Cubic Y3ScNi4Bi4 from first principles

Y3ScNi4Bi4 was modelled from YNiBi (F-43m) by replacing 25% of the Y by Sc in an ordered pattern.

Method
The geometry is from PBEsol (VASP, 450 eV cutoff) under symmetry constraints. Values from the machine-learned potential PET-OMAD-S follow a separate relaxation.

Computing times, on virtual CPUs of a shared Intel Xeon server
Method | k-points | One run
PBEsol (VASP) | 4×4×4 | 3.3 min on 1 CPU
PET-OMAD-S | n/a | under 1 s on 1 CPU
One run is the wall time to compute the 12-atom cell from scratch, at fixed geometry with those k-points, plus any analysis of its bands, orbitals and charges, which differs between methods.

The properties listed below are for a state with no moment on Ni. Spin-orbit coupling is left out of the properties listed below, though the crystal holds Bi. The thermal expansion is from quasi-harmonic theory to first order, for the perfect crystal. Against 85 measured crystals, PBEsol's mean coefficient was typically 8% off in insulators and 12% in metals, mostly too low, and one time in ten a quarter off or more. The phonons were computed in supercells, with k-meshes of their own. The learned potential's expansion is only a rough guide: typically 10% off PBEsol's, and at times a third or more.

Structure
The crystal is cubic (P-43m). Its primitive cell in extended XYZ format, in Å:
12
Lattice="0 0 6.3393 6.3393 0 0 0 6.3393 0" pbc="T T T"
Ni 4.719 4.719 4.719
Ni 1.62 1.62 4.719
Ni 4.719 1.62 1.62
Ni 1.62 4.719 1.62
Sc 3.17 3.17 3.17
Y 0 0 3.17
Y 3.17 0 0
Y 0 3.17 0
Bi 0 0 0
Bi 3.17 3.17 0
Bi 0 3.17 3.17
Bi 3.17 0 3.17

Properties
Property | Method and value
Band gap (eV) | PBEsol gives 0.19
Formation energy (eV/atom) | PBEsol gives −0.715
Volume per atom (Å³) | PBEsol gives 21.23, PET-OMAD-S gives 21.25
Mean linear thermal expansion coefficient at 300 K (10⁻⁶/K) | PBEsol gives 11.4, PET-OMAD-S gives 11.5

The PBEsol gap is so narrow that the bands may be crossed or inverted.

Stability
At 0 K, PBEsol finds no imaginary vibration at the zone centre. Its PBEsol energy of mixing from YNiBi and ScNiBi in the F-43m structure is +9 meV/atom.